Relaxed structures: SrPd2P2

In SrPd2P2, every Sr atom was replaced by Ca or Ba. Each began in the structure of SrPd2P2, and the atoms and the lattice relaxed within its symmetry.

SrPd2P2 (I4/mmm), relaxed in PBEsol (VASP):
{"group": "I4/mmm", "cell": {"a": 4.204, "c": 9.708}, "sites": [["P", "4e", 0, 0, 0.3847], ["Pd", "4d", 0, 0.5, 0.25], ["Sr", "2a", 0, 0, 0]]}

SrPd2P2 (I4/mmm), relaxed in LDA (GPAW):
{"group": "I4/mmm", "cell": {"a": 4.174, "c": 9.637}, "sites": [["P", "4e", 0, 0, 0.3845], ["Pd", "4d", 0, 0.5, 0.25], ["Sr", "2a", 0, 0, 0]]}

SrPd2P2 (I4/mmm), relaxed in optB88-vdW (CP2K):
{"group": "I4/mmm", "cell": {"a": 4.298, "c": 9.824}, "sites": [["P", "4e", 0, 0, 0.3858], ["Pd", "4d", 0, 0.5, 0.25], ["Sr", "2a", 0, 0, 0]]}

CaPd2P2 (I4/mmm), relaxed in PBEsol (VASP):
{"group": "I4/mmm", "cell": {"a": 4.116, "c": 9.616}, "sites": [["Ca", "2a", 0, 0, 0], ["P", "4e", 0, 0, 0.3869], ["Pd", "4d", 0, 0.5, 0.25]]}

CaPd2P2 (I4/mmm), relaxed in LDA (GPAW):
{"group": "I4/mmm", "cell": {"a": 4.083, "c": 9.552}, "sites": [["Ca", "2a", 0, 0, 0], ["P", "4e", 0, 0, 0.3869], ["Pd", "4d", 0, 0.5, 0.25]]}

CaPd2P2 (I4/mmm), relaxed in optB88-vdW (CP2K):
{"group": "I4/mmm", "cell": {"a": 4.197, "c": 9.719}, "sites": [["Ca", "2a", 0, 0, 0], ["P", "4e", 0, 0, 0.3881], ["Pd", "4d", 0, 0.5, 0.25]]}

BaPd2P2 (I4/mmm), relaxed in LDA (GPAW):
{"group": "I4/mmm", "cell": {"a": 4.298, "c": 9.765}, "sites": [["Ba", "2a", 0, 0, 0], ["P", "4e", 0, 0, 0.3805], ["Pd", "4d", 0, 0.5, 0.25]]}

BaPd2P2 (I4/mmm), relaxed in optB88-vdW (CP2K):
{"group": "I4/mmm", "cell": {"a": 4.433, "c": 9.95}, "sites": [["Ba", "2a", 0, 0, 0], ["P", "4e", 0, 0, 0.3827], ["Pd", "4d", 0, 0.5, 0.25]]}

CaPd2P2 (I4/mmm), held on the lattice of SrPd2P2, relaxed in PBEsol (VASP):
{"group": "I4/mmm", "cell": {"a": 4.204, "c": 9.708}, "sites": [["Ca", "2a", 0, 0, 0], ["P", "4e", 0, 0, 0.3855], ["Pd", "4d", 0, 0.5, 0.25]]}

CaPd2P2 (I4/mmm), held on the lattice of SrPd2P2, relaxed in LDA (GPAW):
{"group": "I4/mmm", "cell": {"a": 4.174, "c": 9.637}, "sites": [["Ca", "2a", 0, 0, 0], ["P", "4e", 0, 0, 0.3852], ["Pd", "4d", 0, 0.5, 0.25]]}

CaPd2P2 (I4/mmm), held on the lattice of SrPd2P2, relaxed in optB88-vdW (CP2K):
{"group": "I4/mmm", "cell": {"a": 4.298, "c": 9.824}, "sites": [["Ca", "2a", 0, 0, 0], ["P", "4e", 0, 0, 0.3867], ["Pd", "4d", 0, 0.5, 0.25]]}
